Relaxed structures: LiO2

In LiO2, every Li atom was replaced by Cu or Ag. Each began in the structure of LiO2, and the atoms and the lattice relaxed within its symmetry.

LiO2 (Immm), relaxed in r2SCAN (our DFT code):
{"group": "Immm", "cell": {"a": 3.803, "b": 4.905, "c": 5.808}, "sites": [["Li", "4i", 0, 0, 0.2339], ["O", "8n", 0.1747, 0.2678, 0.5]]}

LiO2 (Immm), relaxed in PBEsol (our DFT code):
{"group": "Immm", "cell": {"a": 3.795, "b": 4.902, "c": 5.787}, "sites": [["Li", "4i", 0, 0, 0.233], ["O", "8n", 0.1752, 0.2639, 0.5]]}

LiO2 (Immm), relaxed in HSE06 (our DFT code):
{"group": "Immm", "cell": {"a": 3.865, "b": 4.923, "c": 5.93}, "sites": [["Li", "4i", 0, 0, 0.233], ["O", "8n", 0.1693, 0.2851, 0.5]]}

LiO2 (Immm), relaxed in optB88-vdW (CP2K):
{"group": "Immm", "cell": {"a": 3.838, "b": 4.993, "c": 5.835}, "sites": [["Li", "4i", 0, 0, 0.2365], ["O", "8n", 0.1784, 0.2659, 0.5]]}

CuO2 (Immm), spin-polarized, unstable to distortion according to a learned potential, relaxed in r2SCAN (our DFT code):
{"group": "Immm", "cell": {"a": 3.819, "b": 5.514, "c": 5.657}, "sites": [["Cu", "4i", 0, 0, 0.2294], ["O", "8n", 0.1871, 0.2598, 0.5]]}

CuO2 (Immm), spin-polarized, unstable to distortion according to a learned potential, relaxed in PBEsol (our DFT code) (doubtful):
{"group": "Immm", "cell": {"a": 3.8, "b": 5.496, "c": 5.633}, "sites": [["Cu", "4i", 0, 0, 0.2257], ["O", "8n", 0.1877, 0.2592, 0.5]]}

CuO2 (Immm), spin-polarized, unstable to distortion according to a learned potential, relaxed in HSE06 (our DFT code):
{"group": "Immm", "cell": {"a": 3.844, "b": 5.572, "c": 5.787}, "sites": [["Cu", "4i", 0, 0, 0.2257], ["O", "8n", 0.1787, 0.2631, 0.5]]}

AgO2 (Immm), unstable to distortion according to a learned potential, relaxed in r2SCAN (our DFT code):
{"group": "Immm", "cell": {"a": 3.953, "b": 6.079, "c": 6.434}, "sites": [["Ag", "4i", 0, 0, 0.2261], ["O", "8n", 0.1742, 0.2628, 0.5]]}

AgO2 (Immm), unstable to distortion according to a learned potential, relaxed in PBEsol (our DFT code):
{"group": "Immm", "cell": {"a": 3.955, "b": 6.049, "c": 6.348}, "sites": [["Ag", "4i", 0, 0, 0.2246], ["O", "8n", 0.1746, 0.262, 0.5]]}

AgO2 (Immm), unstable to distortion according to a learned potential, relaxed in optB88-vdW (CP2K):
{"group": "Immm", "cell": {"a": 3.986, "b": 6.154, "c": 6.511}, "sites": [["Ag", "4i", 0, 0, 0.2285], ["O", "8n", 0.1784, 0.2637, 0.5]]}

AgO2 (Immm), held on the lattice of LiO2, relaxed in r2SCAN (our DFT code):
{"group": "Immm", "cell": {"a": 3.803, "b": 4.906, "c": 5.808}, "sites": [["Ag", "4i", 0, 0, 0.2227], ["O", "8n", 0.1834, 0.2533, 0.5]]}

AgO2 (Immm), held on the lattice of LiO2, relaxed in PBEsol (our DFT code):
{"group": "Immm", "cell": {"a": 3.794, "b": 4.902, "c": 5.786}, "sites": [["Ag", "4i", 0, 0, 0.2233], ["O", "8n", 0.1855, 0.2533, 0.5]]}

AgO2 (Immm), held on the lattice of LiO2, relaxed in HSE06 (our DFT code):
{"group": "Immm", "cell": {"a": 3.864, "b": 4.923, "c": 5.93}, "sites": [["Ag", "4i", 0, 0, 0.2178], ["O", "8n", 0.1749, 0.2518, 0.5]]}
